Relaxed structures: BaIr2PdGa4

One point defect at a time was put into BaIr2PdGa4: Ga vacancy (13-fold site); Ga vacancy (10-fold site); Pd vacancy. The perfect cell has 32 atoms. Its lattice was held, and the atoms relaxed.

BaIr2PdGa4 (R-3m), relaxed in r2SCAN:
{"group": "R-3m", "cell": {"a": 4.269, "c": 28.888}, "sites": [["Ba", "3a", 0, 0, 0], ["Ga", "6c", 0, 0, 0.1323], ["Ga", "6c", 0, 0, 0.4104], ["Ir", "6c", 0, 0, 0.2237], ["Pd", "3b", 0, 0, 0.5]]}

BaIr2PdGa4 (R-3m), relaxed in PBEsol:
{"group": "R-3m", "cell": {"a": 4.252, "c": 28.451}, "sites": [["Ba", "3a", 0, 0, 0], ["Ga", "6c", 0, 0, 0.1319], ["Ga", "6c", 0, 0, 0.4091], ["Ir", "6c", 0, 0, 0.2245], ["Pd", "3b", 0, 0, 0.5]]}

A neutral Ga vacancy (13-fold site) in BaIr2PdGa4 (R-3m), 32-atom cell, relaxed in r2SCAN:
{"group": "R3m", "cell": {"a": 8.537, "c": 28.888}, "sites": [["Ba", "3a", 0, 0, 0.9987], ["Ba", "9b", 0.1668, 0.3336, 0.3343], ["Ga", "3a", 0, 0, 0.4123], ["Ga", "3a", 0, 0, 0.5892], ["Ga", "3a", 0, 0, 0.8656], ["Ga", "9b", 0.0015, 0.5008, 0.5886], ["Ga", "9b", 0.0078, 0.5039, 0.8648], ["Ga", "9b", 0.1684, 0.3369, 0.4662], ["Ga", "9b", 0.1756, 0.3512, 0.7465], ["Ir", "3a", 0, 0, 0.2299], ["Ir", "3a", 0, 0, 0.7739], ["Ir", "9b", 0.0001, 0.5001, 0.2246], ["Ir", "9b", 0.1705, 0.341, 0.1072], ["Pd", "3a", 0, 0, 0.5018], ["Pd", "9b", 0.1704, 0.3409, 0.8332]]}

A neutral Ga vacancy (13-fold site) in BaIr2PdGa4 (R-3m), 32-atom cell, relaxed in PBEsol:
{"group": "R3m", "cell": {"a": 8.504, "c": 28.451}, "sites": [["Ba", "3a", 0, 0, 0.9983], ["Ba", "9b", 0.1669, 0.3338, 0.3344], ["Ga", "3a", 0, 0, 0.4111], ["Ga", "3a", 0, 0, 0.5905], ["Ga", "3a", 0, 0, 0.866], ["Ga", "9b", 0.0008, 0.5004, 0.5899], ["Ga", "9b", 0.0071, 0.5036, 0.8655], ["Ga", "9b", 0.1684, 0.3368, 0.4656], ["Ga", "9b", 0.1758, 0.3515, 0.7452], ["Ir", "3a", 0, 0, 0.2294], ["Ir", "3a", 0, 0, 0.773], ["Ir", "9b", 0.0002, 0.5001, 0.2252], ["Ir", "9b", 0.17, 0.3401, 0.107], ["Pd", "3a", 0, 0, 0.5017], ["Pd", "9b", 0.1702, 0.3403, 0.8332]]}

A neutral Ga vacancy (10-fold site) in BaIr2PdGa4 (R-3m), 32-atom cell, relaxed in r2SCAN:
{"group": "R3m", "cell": {"a": 8.537, "c": 28.888}, "sites": [["Ba", "3a", 0, 0, 0.9999], ["Ba", "9b", 0.0072, 0.5036, 0.0032], ["Ga", "3a", 0, 0, 0.1341], ["Ga", "3a", 0, 0, 0.5848], ["Ga", "3a", 0, 0, 0.8671], ["Ga", "9b", 0.0081, 0.5041, 0.1288], ["Ga", "9b", 0.1669, 0.3338, 0.2003], ["Ga", "9b", 0.1671, 0.3342, 0.7447], ["Ga", "9b", 0.168, 0.3361, 0.9233], ["Ir", "3a", 0, 0, 0.2251], ["Ir", "3a", 0, 0, 0.7752], ["Ir", "9b", 0.001, 0.5005, 0.2251], ["Ir", "9b", 0.0112, 0.5056, 0.7765], ["Pd", "3a", 0, 0, 0.4949], ["Pd", "9b", 0.0073, 0.5037, 0.5011]]}

A neutral Ga vacancy (10-fold site) in BaIr2PdGa4 (R-3m), 32-atom cell, relaxed in PBEsol:
{"group": "R3m", "cell": {"a": 8.504, "c": 28.451}, "sites": [["Ba", "3a", 0, 0, 0.4999], ["Ba", "9b", 0.0087, 0.5044, 0.5033], ["Ga", "3a", 0, 0, 0.0867], ["Ga", "3a", 0, 0, 0.3674], ["Ga", "3a", 0, 0, 0.6337], ["Ga", "9b", 0.0079, 0.5039, 0.6287], ["Ga", "9b", 0.1668, 0.3336, 0.7007], ["Ga", "9b", 0.1672, 0.3344, 0.2433], ["Ga", "9b", 0.1676, 0.3352, 0.4244], ["Ir", "3a", 0, 0, 0.2744], ["Ir", "3a", 0, 0, 0.7259], ["Ir", "9b", 0.0009, 0.5004, 0.7254], ["Ir", "9b", 0.0105, 0.5052, 0.2757], ["Pd", "3a", 0, 0, 0.9952], ["Pd", "9b", 0.0065, 0.5033, 0.001]]}

A neutral Pd vacancy in BaIr2PdGa4 (R-3m), 32-atom cell, relaxed in r2SCAN:
{"group": "R-3m", "cell": {"a": 8.537, "c": 28.888}, "sites": [["Ba", "3a", 0, 0, 0], ["Ba", "9e", 0, 0.5, 0], ["Ga", "6c", 0, 0, 0.1343], ["Ga", "6c", 0, 0, 0.4182], ["Ga", "18h", 0.0078, 0.5039, 0.411], ["Ga", "18h", 0.0119, 0.5059, 0.1348], ["Ir", "6c", 0, 0, 0.2236], ["Ir", "18h", 0.0038, 0.5019, 0.7748], ["Pd", "9d", 0, 0.5, 0.5]]}

A neutral Pd vacancy in BaIr2PdGa4 (R-3m), 32-atom cell, relaxed in PBEsol:
{"group": "R-3m", "cell": {"a": 8.504, "c": 28.451}, "sites": [["Ba", "3b", 0, 0, 0.5], ["Ba", "9d", 0, 0.5, 0.5], ["Ga", "6c", 0, 0, 0.0834], ["Ga", "6c", 0, 0, 0.3664], ["Ga", "18h", 0.0075, 0.5037, 0.9097], ["Ga", "18h", 0.0118, 0.5059, 0.6344], ["Ir", "6c", 0, 0, 0.2759], ["Ir", "18h", 0.0044, 0.5022, 0.2741], ["Pd", "9e", 0, 0.5, 0]]}
